Relaxed structures: MgSc6HfN8

One point defect at a time was put into MgSc6HfN8: N vacancy (next to 1 Mg and 5 Sc); Li interstitial. The perfect cell has 48 atoms. Its lattice was held, and the atoms relaxed.

A neutral N vacancy (next to 1 Mg and 5 Sc) in MgSc6HfN8 (C2/m), 48-atom cell, relaxed in r2SCAN:
47
Lattice="-5.0305 -6.7127 -0.0129 -5.0305 6.7127 -0.0129 4.049 0 -8.0502" pbc="T T T"
N 0.998 -2.237 -7.054
N -4.032 0 -7.065
N 0.998 2.237 -7.054
Sc -4.005 -2.26 -7.02
Sc 1.024 0 -7.006
Sc -4.005 2.26 -7.02
N -1.977 -2.237 -6.124
N 3.064 0 -6.104
N -1.977 2.237 -6.124
Sc -2.012 -4.474 -5.991
Sc -2.009 0 -5.991
Sc -2.012 4.474 -5.991
N -5.058 -2.227 -5.051
Sc -4.977 0 -5.083
N -5.058 2.227 -5.051
Sc 0.021 -2.231 -5.013
N -0.028 0 -5.046
Sc 0.021 2.231 -5.013
Mg 1.965 0 -4.055
N -2.991 -4.491 -4.031
Mg -3.025 -2.225 -4.037
N -3.019 0 -4.033
Mg -3.025 2.225 -4.037
N -2.991 4.491 -4.031
Sc -6.041 -2.329 -3.085
Sc -0.994 0 -3.07
Sc -6.041 2.329 -3.085
N -0.953 -2.242 -3.016
N -0.953 2.242 -3.016
Sc -3.981 -4.481 -2.077
Sc -3.981 4.481 -2.077
N -4.039 -2.225 -1.964
N -9.054 0 -1.96
Sc -3.916 0 -2.048
N -4.039 2.225 -1.964
N -7.013 -2.228 -1.026
Sc -2.005 -2.241 -1.042
Sc -7.087 0 -0.984
N -1.987 0 -1.011
N -7.013 2.228 -1.026
Sc -2.005 2.241 -1.042
N -5.035 -4.475 -0.016
Hf -5.036 -2.231 -0.026
N -5.037 0 -0.024
Hf -0.018 0 -0.003
Hf -5.036 2.231 -0.026
N -5.035 4.475 -0.016

A neutral N vacancy (next to 1 Mg and 5 Sc) in MgSc6HfN8 (C2/m), 48-atom cell, relaxed in PBEsol:
47
Lattice="-5.0001 -6.6723 -0.0129 -5.0001 6.6723 -0.0129 4.0246 0 -8.0007" pbc="T T T"
Sc -3.979 -2.247 -6.98
N 0.995 -2.225 -7.009
N -4.005 0 -7.021
Sc 1.02 0 -6.965
Sc -3.979 2.247 -6.98
N 0.995 2.225 -7.009
N -1.968 -2.224 -6.082
N 3.046 0 -6.062
N -1.968 2.224 -6.082
Sc -1.996 -4.446 -5.959
Sc -1.994 0 -5.96
Sc -1.996 4.446 -5.959
Sc -4.944 0 -5.058
N -5.033 -2.213 -5.022
Sc 0.024 -2.216 -4.984
N -0.034 0 -5.016
N -5.033 2.213 -5.022
Sc 0.024 2.216 -4.984
N -2.97 -4.465 -4.005
Mg -3.006 -2.212 -4.013
N -3.003 0 -4.007
Mg 1.955 0 -4.029
Mg -3.006 2.212 -4.013
N -2.97 4.465 -4.005
Sc -6.007 -2.32 -3.066
Sc -0.989 0 -3.051
Sc -6.007 2.32 -3.066
N -0.941 -2.23 -2.995
N -0.941 2.23 -2.995
Sc -3.961 -4.454 -2.059
Sc -3.961 4.454 -2.059
N -4.013 -2.209 -1.956
N -8.992 0 -1.95
Sc -3.891 0 -2.03
N -4.013 2.209 -1.956
N -6.974 -2.214 -1.021
Sc -1.994 -2.228 -1.032
Sc -7.049 0 -0.973
N -1.982 0 -1.006
N -6.974 2.214 -1.021
Sc -1.994 2.228 -1.032
N -5.006 -4.449 -0.017
Hf -5.006 -2.216 -0.026
N -5.006 0 -0.021
Hf -0.019 0 -0.004
Hf -5.006 2.216 -0.026
N -5.006 4.449 -0.017

A neutral Li interstitial in MgSc6HfN8 (C2/m), 48-atom cell, relaxed in r2SCAN:
49
Lattice="-5.0305 -6.7127 -0.0129 -5.0305 6.7127 -0.0129 4.049 0 -8.0502" pbc="T T T"
N -0.977 -4.447 -8.052
Hf -5.999 0.015 -8.049
N -0.963 0.013 -8.042
Hf -0.965 2.259 -8.035
N -0.969 4.497 -8.033
Sc -4.035 2.329 -7.184
N 1.01 -2.219 -7.055
Sc -3.997 -2.211 -6.986
Sc 1.057 0.008 -6.992
N -4.023 0.05 -7.002
N 1.005 2.26 -7.022
N -1.956 -2.232 -6.1
N 3.048 0 -6.078
N -1.99 2.237 -6.106
Sc -2.008 -4.453 -5.958
Sc -1.886 -0.092 -6.022
Sc -2.038 4.446 -5.974
Li -3.466 1.287 -5.361
Sc 0.056 -2.259 -4.965
N -5.068 -2.234 -5.032
Sc -5.158 -0.09 -4.974
N 0.002 0 -5.026
N -5.046 2.244 -5.039
Sc 0.021 2.248 -4.982
Mg -3.027 -6.703 -4.002
N -3.001 -4.455 -4.021
Mg -2.996 -2.21 -4.015
N -2.995 0.056 -4.027
N -2.996 4.501 -3.986
Mg -2.91 2.412 -3.714
Sc -6.017 2.254 -3.064
Sc -6.017 -2.216 -3.023
N -0.946 -2.214 -2.993
N -5.995 0.012 -2.991
Sc -1 0.02 -3.05
N -0.939 2.268 -2.967
Sc -3.986 -4.455 -2.095
Sc -3.978 0.029 -2.078
Sc -3.995 4.526 -2.025
N -4.023 -2.204 -1.945
N -9.057 0.025 -1.933
N -4.017 2.269 -1.904
Sc -1.988 -2.198 -1.06
N -7.001 -2.208 -0.983
Sc -7.028 0.024 -1.042
N -1.963 0.024 -0.98
N -7 2.265 -1.017
Sc -1.987 2.256 -0.975
Hf -5.02 -2.212 -0.02

A neutral Li interstitial in MgSc6HfN8 (C2/m), 48-atom cell, relaxed in PBEsol:
49
Lattice="-5.0001 -6.6723 -0.0129 -5.0001 6.6723 -0.0129 4.0246 0 -8.0007" pbc="T T T"
N -0.972 -4.42 -8.003
Hf -5.964 0.015 -7.999
N -0.957 0.014 -7.993
Hf -0.96 2.246 -7.985
N -0.964 4.47 -7.983
Sc -4.01 2.316 -7.139
N 1.006 -2.204 -7.013
N -3.996 0.049 -6.96
Sc 1.051 0.009 -6.951
N 1.002 2.246 -6.978
Sc -3.972 -2.199 -6.945
N -1.948 -2.22 -6.06
N -1.982 2.224 -6.063
Sc -1.873 -0.092 -5.988
N 3.026 -0.001 -6.038
Sc -1.994 -4.426 -5.926
Sc -2.022 4.42 -5.94
Li -3.449 1.276 -5.328
N -5.043 -2.223 -5.003
N -0.002 -0.001 -4.997
N -5.022 2.231 -5.011
Sc 0.022 2.234 -4.951
Sc 0.057 -2.244 -4.938
Sc -5.127 -0.092 -4.944
Mg -3.007 -6.661 -3.977
N -2.981 -4.427 -3.997
Mg -2.978 -2.196 -3.991
N -2.976 0.055 -4.001
N -2.978 4.479 -3.963
Mg -2.888 2.398 -3.696
Sc -5.983 -2.203 -3.002
N -0.933 -2.2 -2.973
N -5.953 0.013 -2.968
Sc -0.995 0.018 -3.029
Sc -5.981 2.242 -3.044
N -0.923 2.254 -2.945
Sc -3.963 -4.427 -2.078
Sc -3.958 0.028 -2.062
Sc -3.973 4.498 -2.01
N -3.994 -2.19 -1.936
N -8.999 0.025 -1.922
N -3.991 2.255 -1.892
Sc -1.979 -2.185 -1.05
N -6.962 -2.196 -0.978
Sc -6.988 0.024 -1.033
N -1.954 0.024 -0.975
Sc -1.978 2.243 -0.969
N -6.959 2.252 -1.013
Hf -4.99 -2.199 -0.02
